Relaxed structures: NaSnBr3

Sheets with different numbers of (010) layers were taken from layered NaSnBr3, stacked as in the bulk. Indices refer to the conventional cell of the ordered crystal (Cmc21). Each sheet stands free in vacuum, and its atoms and in-plane lattice relaxed.

NaSnBr3 (Cmc21), relaxed in rVV10:
{"group": "Cmc2_1", "cell": {"a": 4.321, "b": 20.309, "c": 7.318}, "sites": [["Br", "4a", 0, 0.0721, 0.6672], ["Br", "4a", 0, 0.2499, 0.3397], ["Br", "4a", 0, 0.419, 0.6626], ["Na", "4a", 0, 0.1563, 0.0006], ["Sn", "4a", 0, 0.3535, 0.9954]]}

A sheet of NaSnBr3 (Cmc21), 1 layer, relaxed in r2SCAN+rVV10:
10
Lattice="7.315 0 0 0 4.2289 0 0 0 20.2251" pbc="T T F"
Br 1.199 0 6.509
Br 4.901 2.114 6.706
Sn 7.27 2.114 8.016
Na 3.649 0 8.247
Br 6.136 0 10.093
Br 2.479 2.114 10.132
Na 7.306 2.114 11.978
Sn 3.612 0 12.21
Br 1.244 0 13.519
Br 4.857 2.114 13.716

A sheet of NaSnBr3 (Cmc21), 1 layer, relaxed in rVV10:
10
Lattice="7.3862 0 0 0 4.2794 0 0 0 20.2251" pbc="T T F"
Br 1.238 0 6.49
Br 4.921 2.14 6.662
Sn 7.338 2.14 8.013
Na 3.694 0 8.193
Br 6.19 0 10.118
Br 2.497 2.14 10.107
Na 0.001 2.14 12.032
Sn 3.645 0 12.212
Br 1.228 0 13.563
Br 4.931 2.14 13.735

A sheet of NaSnBr3 (Cmc21), 2 layers, relaxed in r2SCAN+rVV10:
20
Lattice="7.2919 0 0 0 4.2447 0 0 0 30.3799" pbc="T T F"
Br 1.191 0 6.489
Br 4.878 2.122 6.687
Sn 7.247 2.122 7.994
Na 3.636 0 8.227
Br 6.121 0 10.069
Br 2.477 2.122 10.109
Na 7.287 2.122 11.947
Sn 3.61 0 12.182
Br 1.23 0 13.483
Br 4.843 2.122 13.68
Br 1.197 2.122 16.7
Br 4.876 0 16.897
Sn 7.256 0 18.198
Na 3.641 2.122 18.433
Br 2.475 0 20.311
Br 6.123 2.122 20.271
Na 7.282 0 22.152
Sn 3.601 2.122 22.386
Br 1.232 2.122 23.693
Br 4.837 0 23.891

A sheet of NaSnBr3 (Cmc21), 2 layers, relaxed in rVV10:
20
Lattice="7.3431 0 0 0 4.2917 0 0 0 30.3799" pbc="T T F"
Br 1.227 0 6.444
Br 4.881 2.146 6.623
Sn 7.298 2.146 7.968
Na 3.671 0 8.163
Br 6.157 0 10.074
Br 2.489 2.146 10.078
Na 0.004 2.146 11.982
Sn 3.636 0 12.187
Br 1.205 0 13.523
Br 4.906 2.146 13.704
Br 1.234 2.146 16.676
Br 4.876 0 16.857
Sn 7.308 0 18.193
Na 3.676 2.146 18.398
Br 2.486 0 20.305
Br 6.161 2.146 20.302
Na 7.342 0 22.217
Sn 3.626 2.146 22.412
Br 1.21 2.146 23.757
Br 4.899 0 23.936
